Relaxed structures: In6Ga2P3As5

One point defect at a time was put into In6Ga2P3As5: P vacancy (next to 2 Ga and 2 In); As vacancy (site 2 of 5); In vacancy (site 5 of 6). The perfect cell has 32 atoms. Its lattice was held, and the atoms relaxed.

A neutral P vacancy (next to 2 Ga and 2 In) in In6Ga2P3As5 (P1), 32-atom cell, relaxed in r2SCAN:
31
Lattice="-6.94 2.0891 -0.0037 0 8.3564 -0.0002 2.5161 -4.1779 -14.3123" pbc="T T T"
In -3.809 0.013 -13.032
In -3.819 4.167 -13.011
As -1.233 -0.007 -12.456
As -1.254 4.139 -12.385
Ga -0.666 -2.091 -11.159
Ga -0.739 2.017 -11.079
As 1.749 -2.099 -10.794
As 1.697 2.053 -10.795
In -4.526 2.085 -9.356
In -4.454 6.22 -9.439
As -1.873 6.251 -8.978
As -1.923 1.858 -8.861
In -1.262 4.077 -7.624
As 1.085 -0.012 -7.067
As -5.611 6.351 -7.099
In -1.668 -0.248 -7.002
In -4.62 0.116 -5.819
In -5.035 4.19 -5.78
P -2.469 4.19 -5.313
Ga -1.661 6.253 -4.33
Ga -1.797 2.507 -3.86
P -6.251 8.358 -3.752
P 0.492 2.122 -3.611
In -5.813 2.079 -2.334
In -5.642 6.314 -2.334
As -2.98 6.322 -2.12
As -3.175 2.109 -1.904
In -2.462 4.256 -0.505
In -2.494 8.325 -0.451
P -6.875 6.278 -0.097
P -6.917 2.086 -0.045

A neutral P vacancy (next to 2 Ga and 2 In) in In6Ga2P3As5 (P1), 32-atom cell, relaxed in PBEsol:
31
Lattice="-6.9146 2.0822 -0.0025 0 8.3289 -0.0004 2.5095 -4.1637 -14.258" pbc="T T T"
In -3.795 0.013 -12.989
In -3.806 4.155 -12.963
As -1.223 -0.004 -12.424
As -1.249 4.119 -12.329
Ga -0.658 -2.079 -11.125
Ga -0.734 2 -11.025
As 1.754 -2.092 -10.75
As 1.702 2.046 -10.743
In -4.435 6.203 -9.383
In -4.488 2.075 -9.312
As -1.857 6.236 -8.94
As -1.895 1.818 -8.796
In -1.251 4.06 -7.594
As 1.098 -0.011 -7.033
As -5.583 6.382 -7.047
In -1.634 -0.279 -6.935
In -5.021 4.2 -5.766
In -4.546 0.155 -5.749
P -2.47 4.183 -5.306
Ga -1.656 6.237 -4.337
Ga -1.824 2.456 -3.882
P -6.232 8.336 -3.743
P 0.474 2.109 -3.612
In -5.807 2.075 -2.325
In -5.643 6.287 -2.339
As -2.981 6.306 -2.14
As -3.181 2.095 -1.896
In -2.454 4.245 -0.529
In -2.501 8.29 -0.45
P -6.855 6.259 -0.101
P -6.906 2.079 -0.043

A neutral As vacancy (site 2 of 5) in In6Ga2P3As5 (P1), 32-atom cell, spin-polarized, relaxed in r2SCAN:
31
Lattice="-6.94 2.0891 -0.0037 0 8.3564 -0.0002 2.5161 -4.1779 -14.3123" pbc="T T T"
P -4.417 2.061 -14.277
In -3.808 4.205 -12.983
In -3.879 -0.063 -12.911
As -1.271 -0.028 -12.439
As -1.229 4.163 -12.441
Ga -0.665 2.043 -11.185
Ga -0.764 -2.093 -11.124
As 1.732 2.137 -10.713
As 1.658 -2.248 -10.625
In -4.469 2.043 -9.475
As -1.854 2.095 -9.03
As -2.113 6.248 -9.001
In -4.924 6.155 -8.841
In -0.987 4.238 -7.692
In -1.29 -0.044 -7.605
As -5.624 2.124 -7.115
In -4.839 4.433 -5.958
In -4.887 0.142 -5.596
P -2.268 4.19 -5.37
P -2.371 -0.016 -5.244
Ga -1.77 2.131 -4.123
Ga -1.823 6.23 -4.102
P 0.598 2.139 -3.757
P 0.509 6.235 -3.583
In -5.709 2.145 -2.37
In -5.754 6.219 -2.25
As -3.078 2.095 -2
As -3.113 6.249 -1.965
In -2.499 4.164 -0.467
In -2.488 8.354 -0.493
P -6.902 2.091 -0.086

A neutral As vacancy (site 2 of 5) in In6Ga2P3As5 (P1), 32-atom cell, spin-polarized, relaxed in PBEsol:
31
Lattice="-6.9146 2.0822 -0.0025 0 8.3289 -0.0004 2.5095 -4.1637 -14.258" pbc="T T T"
P -4.4 2.053 -14.211
In -3.861 -0.069 -12.853
In -3.785 4.2 -12.942
As -1.258 -0.029 -12.388
As -1.214 4.15 -12.392
Ga -0.755 -2.088 -11.073
Ga -0.658 2.038 -11.136
As 1.739 2.148 -10.669
As 1.664 -2.257 -10.558
In -4.448 2.045 -9.441
As -1.842 2.103 -8.983
As -2.108 6.222 -8.959
In -4.902 6.125 -8.759
In -1.291 -0.04 -7.576
In -0.95 4.233 -7.647
As -5.607 2.113 -7.089
In -4.816 4.405 -5.932
In -4.89 8.406 -5.615
P -2.263 4.186 -5.359
P -2.375 -0.013 -5.23
Ga -1.778 2.124 -4.121
Ga -1.823 6.219 -4.092
P 0.594 2.147 -3.76
P 0.503 6.215 -3.576
In -5.685 2.141 -2.385
In -5.742 6.205 -2.237
As -3.067 2.091 -1.993
As -3.108 6.231 -1.957
In -2.492 4.153 -0.465
In -2.477 8.328 -0.493
P -6.872 2.09 -0.099

A neutral In vacancy (site 5 of 6) in In6Ga2P3As5 (P1), 32-atom cell, relaxed in r2SCAN:
31
Lattice="-6.94 2.0891 -0.0037 0 8.3564 -0.0002 2.5161 -4.1779 -14.3123" pbc="T T T"
In -3.835 -0.07 -13.116
In -3.777 4.261 -13.127
As -1.161 4.212 -12.607
As -1.248 -0.003 -12.469
Ga -0.693 2.146 -11.285
Ga -0.682 -2.122 -11.239
As 1.747 2.094 -10.858
As 1.741 -2.082 -10.832
In -4.448 2.101 -9.455
In -4.47 6.266 -9.441
As -1.846 2.112 -9.049
As -1.869 6.255 -9.028
In -1.273 0.006 -7.53
In -1.288 4.179 -7.483
As -5.615 2.091 -7.103
As -5.623 6.265 -7.081
In -4.959 4.169 -5.639
In -4.95 8.362 -5.647
P -2.415 0.003 -5.198
P -2.432 4.168 -5.149
Ga -1.854 6.279 -3.981
Ga -1.86 2.065 -3.948
P 0.497 6.274 -3.57
P 0.509 2.068 -3.549
In -5.673 6.273 -2.282
In -5.734 2.07 -2.183
As -3.078 1.871 -1.78
As -3.065 6.439 -1.827
In -2.488 4.167 -0.533
P -0.248 8.355 -0.088
P -6.913 6.275 -0.044

A neutral In vacancy (site 5 of 6) in In6Ga2P3As5 (P1), 32-atom cell, relaxed in PBEsol:
31
Lattice="-6.9146 2.0822 -0.0025 0 8.3289 -0.0004 2.5095 -4.1637 -14.258" pbc="T T T"
In -3.83 -0.082 -13.092
In -3.749 4.267 -13.098
As -1.107 4.207 -12.69
As -1.253 -0.003 -12.441
Ga -0.71 2.17 -11.284
Ga -0.699 -2.139 -11.229
As 1.725 -2.077 -10.807
As 1.732 2.088 -10.845
In -4.433 2.098 -9.426
In -4.458 6.24 -9.408
As -1.836 2.114 -9.028
As -1.862 6.226 -9.002
In -1.278 0.008 -7.502
In -1.29 4.162 -7.427
As -5.598 2.085 -7.076
As -5.601 6.241 -7.045
In -4.932 4.15 -5.592
In -4.922 8.338 -5.607
P -2.396 0.007 -5.167
P -2.417 4.151 -5.091
Ga -1.847 2.05 -3.891
Ga -1.849 6.266 -3.937
P 0.527 2.058 -3.504
P 0.504 6.257 -3.541
In -5.621 6.259 -2.254
In -5.681 2.056 -2.141
As -3.025 6.507 -1.763
As -3.036 1.764 -1.701
In -2.498 4.154 -0.568
P -0.33 8.325 -0.114
P -6.905 6.259 -0.046
